Relaxed structures: Ga3PAs2

Films of Ga3PAs2 with (10-10) faces were cut to different thicknesses. Each has the bulk's composition, and bare surfaces. The in-plane lattice was held at the bulk's, and all atoms relaxed.

The (10-10) surface of Ga3PAs2 (P63mc), 3.4 Å film, relaxed in PBEsol (VASP):
12
Lattice="3.9357 0 0 0 19.4707 0 0 0 14.1358" pbc="T T F"
As 1.968 4.247 6.017
As 1.968 17.136 6.051
P 1.968 10.686 6.559
Ga 0 3.096 6.77
Ga 0 16.076 6.935
Ga 1.968 19.36 6.965
Ga 1.968 6.341 7.201
Ga 0 9.624 7.171
Ga 1.968 12.832 7.366
P 0 0.95 7.576
As 0 7.401 8.084
As 0 13.982 8.119

The (10-10) surface of Ga3PAs2 (P63mc), 6.8 Å film, relaxed in PBEsol (VASP):
24
Lattice="3.9357 0 0 0 19.4707 0 0 0 17.543" pbc="T T F"
As 1.968 3.942 6.232
As 1.968 17.095 6.185
P 1.968 10.529 6.308
Ga 1.968 6.17 7.026
Ga 1.968 12.687 6.987
Ga 1.968 19.279 7.102
Ga 0 9.946 7.496
Ga 0 16.454 7.498
Ga 0 3.346 7.571
As 0 7.426 7.632
As 0 13.929 7.594
P 0 0.927 7.731
P 0 10.662 9.812
As 0 4.194 9.949
As 0 17.161 9.911
Ga 0 0.21 10.047
Ga 0 6.719 10.045
Ga 0 13.081 9.972
Ga 1.968 9.544 10.441
Ga 1.968 15.905 10.517
Ga 1.968 2.952 10.556
P 1.968 0.794 11.235
As 1.968 13.677 11.311
As 1.968 7.359 11.358

The (10-10) surface of Ga3PAs2 (P63mc), 10.2 Å film, relaxed in PBEsol (VASP):
36
Lattice="3.9357 0 0 0 19.4707 0 0 0 20.9503" pbc="T T F"
As 1.968 3.909 6.195
As 1.968 17.061 6.171
P 1.968 10.482 6.382
Ga 1.968 6.134 6.985
Ga 1.968 12.65 6.993
Ga 1.968 19.237 7.091
Ga 0 3.316 7.536
Ga 0 16.439 7.496
As 0 7.396 7.599
Ga 0 9.919 7.583
As 0 13.914 7.577
P 0 0.903 7.723
As 0 4.088 9.88
Ga 0 6.545 9.939
P 0 10.616 9.865
Ga 0 12.994 9.905
As 0 17.133 9.866
Ga 0 0.128 9.999
Ga 1.968 3.258 11.045
Ga 1.968 9.863 10.952
Ga 1.968 16.28 11.011
P 1.968 0.881 11.085
As 1.968 7.398 11.084
As 1.968 13.823 11.07
P 1.968 10.638 13.228
Ga 1.968 0.183 13.367
As 1.968 4.178 13.373
Ga 1.968 13.051 13.414
As 1.968 17.132 13.351
Ga 1.968 6.703 13.454
Ga 0 9.501 13.859
Ga 0 2.914 13.957
Ga 0 15.869 13.966
P 0 0.746 14.568
As 0 7.326 14.78
As 0 13.644 14.756
